Tetragonal Hf3ZnAl2 from first principles

Hf3ZnAl2 was derived from Sc3ZnAl2 (P4/mmm) by replacing Sc by Hf.

How was it computed?
Structure relaxed by r2SCAN in a DFT program. Relaxed separately: the hybrid HSE06.

Computing times, on virtual CPUs of a shared Intel Xeon server
Method | k-points | One run
r2SCAN | 12×12×4 | 67 s on 1 CPU
r2SCAN+rVV10+SOC | 12×12×4 | 2 min on 2 CPUs
HSE06 | 10×10×3 | 76 s on 4 CPUs
One run is the wall time to compute the 6-atom cell from scratch, at fixed geometry with those k-points, plus any analysis of its bands, orbitals and charges, which differs between methods.

The cell's proportions changed by 30% as it relaxed. The plasma energy is the unscreened one, from the bands' slopes on the Fermi surface, which was sampled on a fine grid of its own, and not on the k-mesh. It is not the plasmon's energy, which is shifted by transitions between bands. Among metals that have been measured, Drude fits to optical data mostly come within 10% of such values for simple and noble metals. They are up to about 40% lower for transition metals and their compounds, and lower still for strongly correlated ones. The mean over directions is a root mean square. Spin-orbit coupling can matter with Hf: in tests on metals with 5d elements, it lowered the plasma energy by 5% typically and 17% at most. The resistivity is only the part that phonons cause in a perfect, ordered crystal, by the Boltzmann equation with harmonic phonons and no thermal expansion. In tests, half of 74 compounds measured 1.1 to 2 times r2SCAN's value, or 1.2 to 2.1 times PBEsol's, in part from their defects. A quarter measured more, carbides often several times as much, and a few about a third less than was computed. Spin-orbit coupling is left out, and can matter with Hf: in tests with Ta, W, Re, Ir and Pt, leaving it out put the resistivity 4 to 36% low. The mean over directions is the inverse of the mean conductivity, and is near a polycrystal's value. HSE06 tends to make a metal's bands too wide and its moments too large, so a GGA is often nearer to measurement.

Where are the atoms?
The crystal is tetragonal (P4/mmm). Its primitive cell in POSCAR format:
Hf3ZnAl2
1.0
2.9986 0 0
0 2.9986 0
0 0 12.1996
Al Hf Zn
2 3 1
Direct
0.5 0.5 0.1699
0.5 0.5 0.8301
0 0 0
0 0 0.338
0 0 0.662
0.5 0.5 0.5

What is known of its stability?
At 0 K, r2SCAN finds no imaginary vibration in a supercell of 192 atoms.

What does the calculation predict?
Method | Formation energy (eV/atom) | Volume per atom (Å³) | Resistivity from phonons at 300 K (mean over directions), in μΩ cm | Drude plasma energy (mean over directions), in eV
r2SCAN | −0.322 | 18.28 | 33.5 | 4.87
HSE06 | −0.286 | 18.54 | n/a | n/a

It has no band gap in r2SCAN, and the states at the Fermi level are mainly Hf d. It has none in HSE06 either.